Relaxed structures: ScAl

In ScAl, a fraction x of the Sc atoms was replaced by Ni. Every composition used one cell of 6 atoms with 3 of these sites, and the atoms and the lattice relaxed.

ScAl (R-3m), relaxed in PBEsol (VASP):
{"group": "R-3m", "cell": {"a": 4.732, "c": 5.796}, "sites": [["Al", "3a", 0, 0, 0], ["Sc", "3b", 0, 0, 0.5]]}
